Relaxed structures: Sr2NbO4

One point defect at a time was put into Sr2NbO4: O vacancy (next to 1 Nb); Nb vacancy; Ar interstitial. The perfect cell has 35 atoms. Its lattice was held, and the atoms relaxed.

Sr2NbO4 (I4/mmm), relaxed in r2SCAN+D3(BJ):
{"group": "I4/mmm", "cell": {"a": 4.008, "c": 12.596}, "sites": [["Nb", "2a", 0, 0, 0], ["O", "4c", 0, 0.5, 0], ["O", "4e", 0, 0, 0.1635], ["Sr", "4e", 0, 0, 0.3542]]}

A neutral O vacancy (next to 1 Nb) in Sr2NbO4 (I4/mmm), 35-atom cell, relaxed in r2SCAN:
{"group": "I4", "cell": {"a": 8.991, "c": 12.637}, "sites": [["Nb", "2a", 0, 0, 0.6135], ["Nb", "8c", 0.1021, 0.3007, 0.098], ["O", "2a", 0, 0, 0.4378], ["O", "4b", 0, 0.5, 0.1076], ["O", "8c", 0.0941, 0.2852, 0.2603], ["O", "8c", 0.0998, 0.7991, 0.6072], ["O", "8c", 0.1002, 0.3184, 0.9372], ["O", "8c", 0.1017, 0.8, 0.0902], ["Sr", "2a", 0, 0, 0.2467], ["Sr", "2a", 0, 0, 0.9548], ["Sr", "8c", 0.0944, 0.2922, 0.4531], ["Sr", "8c", 0.1076, 0.3086, 0.7461]]}

A neutral O vacancy (next to 1 Nb) in Sr2NbO4 (I4/mmm), 35-atom cell, relaxed in PBEsol:
{"group": "I4", "cell": {"a": 8.953, "c": 12.523}, "sites": [["Nb", "2a", 0, 0, 0.6111], ["Nb", "8c", 0.1019, 0.3008, 0.0981], ["O", "2a", 0, 0, 0.4393], ["O", "4b", 0, 0.5, 0.1101], ["O", "8c", 0.0948, 0.282, 0.261], ["O", "8c", 0.0988, 0.322, 0.9365], ["O", "8c", 0.0997, 0.7994, 0.6075], ["O", "8c", 0.1015, 0.7999, 0.0887], ["Sr", "2a", 0, 0, 0.2473], ["Sr", "2a", 0, 0, 0.9555], ["Sr", "8c", 0.094, 0.2944, 0.4533], ["Sr", "8c", 0.1095, 0.3084, 0.7458]]}

A neutral O vacancy (next to 1 Nb) in Sr2NbO4 (I4/mmm), 35-atom cell, relaxed in r2SCAN+D3(BJ):
{"group": "I4", "cell": {"a": 8.963, "c": 12.596}, "sites": [["Nb", "2a", 0, 0, 0.6143], ["Nb", "8c", 0.1021, 0.3007, 0.098], ["O", "2a", 0, 0, 0.4377], ["O", "4b", 0, 0.5, 0.1072], ["O", "8c", 0.0941, 0.2855, 0.2607], ["O", "8c", 0.0998, 0.7992, 0.6074], ["O", "8c", 0.1005, 0.3176, 0.9368], ["O", "8c", 0.1015, 0.8, 0.0903], ["Sr", "2a", 0, 0, 0.2467], ["Sr", "2a", 0, 0, 0.9537], ["Sr", "8c", 0.0946, 0.292, 0.4531], ["Sr", "8c", 0.1074, 0.3087, 0.7461]]}

A neutral Nb vacancy in Sr2NbO4 (I4/mmm), 35-atom cell, relaxed in r2SCAN:
{"group": "I4/m", "cell": {"a": 8.991, "c": 12.637}, "sites": [["Nb", "8h", 0.104, 0.3042, 0.5], ["O", "4c", 0, 0.5, 0], ["O", "4e", 0, 0, 0.1857], ["O", "8h", 0.1012, 0.8008, 0.5], ["O", "8h", 0.1031, 0.7895, 0], ["O", "16i", 0.1061, 0.297, 0.3423], ["Sr", "4e", 0, 0, 0.3643], ["Sr", "16i", 0.0889, 0.2652, 0.1456]]}

A neutral Nb vacancy in Sr2NbO4 (I4/mmm), 35-atom cell, relaxed in PBEsol:
{"group": "I4/m", "cell": {"a": 8.953, "c": 12.523}, "sites": [["Nb", "8h", 0.104, 0.3044, 0.5], ["O", "4c", 0, 0.5, 0], ["O", "4e", 0, 0, 0.1857], ["O", "8h", 0.1004, 0.8002, 0.5], ["O", "8h", 0.102, 0.7909, 0], ["O", "16i", 0.1087, 0.2955, 0.3415], ["Sr", "4e", 0, 0, 0.365], ["Sr", "16i", 0.0895, 0.2633, 0.1453]]}

A neutral Nb vacancy in Sr2NbO4 (I4/mmm), 35-atom cell, relaxed in r2SCAN+D3(BJ):
{"group": "I4/m", "cell": {"a": 8.963, "c": 12.596}, "sites": [["Nb", "8h", 0.1044, 0.3042, 0.5], ["O", "4c", 0, 0.5, 0], ["O", "4e", 0, 0, 0.1855], ["O", "8h", 0.1013, 0.8006, 0.5], ["O", "8h", 0.1028, 0.7903, 0], ["O", "16i", 0.1058, 0.2974, 0.3419], ["Sr", "4e", 0, 0, 0.3641], ["Sr", "16i", 0.0888, 0.2657, 0.1457]]}

A neutral Ar interstitial in Sr2NbO4 (I4/mmm), 35-atom cell, relaxed in r2SCAN:
{"group": "I-4", "cell": {"a": 8.991, "c": 12.637}, "sites": [["Ar", "2b", 0, 0, 0.5], ["Nb", "2d", 0, 0.5, 0.75], ["Nb", "8g", 0.0985, 0.8013, 0.2624], ["O", "4e", 0, 0, 0.2767], ["O", "4f", 0, 0.5, 0.5862], ["O", "8g", 0.0915, 0.8186, 0.0945], ["O", "8g", 0.0919, 0.2957, 0.7454], ["O", "8g", 0.1007, 0.2994, 0.2635], ["O", "8g", 0.1308, 0.7532, 0.4148], ["Sr", "4f", 0, 0.5, 0.1061], ["Sr", "8g", 0.0992, 0.8129, 0.8962], ["Sr", "8g", 0.1241, 0.7603, 0.6074]]}

A neutral Ar interstitial in Sr2NbO4 (I4/mmm), 35-atom cell, relaxed in PBEsol:
{"group": "I-4", "cell": {"a": 8.953, "c": 12.523}, "sites": [["Ar", "2b", 0, 0, 0.5], ["Nb", "2d", 0, 0.5, 0.75], ["Nb", "8g", 0.0984, 0.8014, 0.2623], ["O", "4e", 0, 0, 0.2771], ["O", "4f", 0, 0.5, 0.5856], ["O", "8g", 0.0915, 0.819, 0.0941], ["O", "8g", 0.092, 0.2957, 0.7451], ["O", "8g", 0.1008, 0.2995, 0.2637], ["O", "8g", 0.1313, 0.7523, 0.4157], ["Sr", "4f", 0, 0.5, 0.1063], ["Sr", "8g", 0.0996, 0.8134, 0.8961], ["Sr", "8g", 0.1239, 0.7599, 0.6075]]}

A neutral Ar interstitial in Sr2NbO4 (I4/mmm), 35-atom cell, relaxed in r2SCAN+D3(BJ):
{"group": "I-4", "cell": {"a": 8.963, "c": 12.596}, "sites": [["Ar", "2b", 0, 0, 0.5], ["Nb", "2d", 0, 0.5, 0.75], ["Nb", "8g", 0.0984, 0.8013, 0.2623], ["O", "4e", 0, 0, 0.2769], ["O", "4f", 0, 0.5, 0.5858], ["O", "8g", 0.0913, 0.8183, 0.0942], ["O", "8g", 0.0918, 0.2956, 0.7453], ["O", "8g", 0.1008, 0.2995, 0.2635], ["O", "8g", 0.1309, 0.7531, 0.4153], ["Sr", "4f", 0, 0.5, 0.1059], ["Sr", "8g", 0.0989, 0.8125, 0.8964], ["Sr", "8g", 0.1239, 0.7606, 0.6073]]}
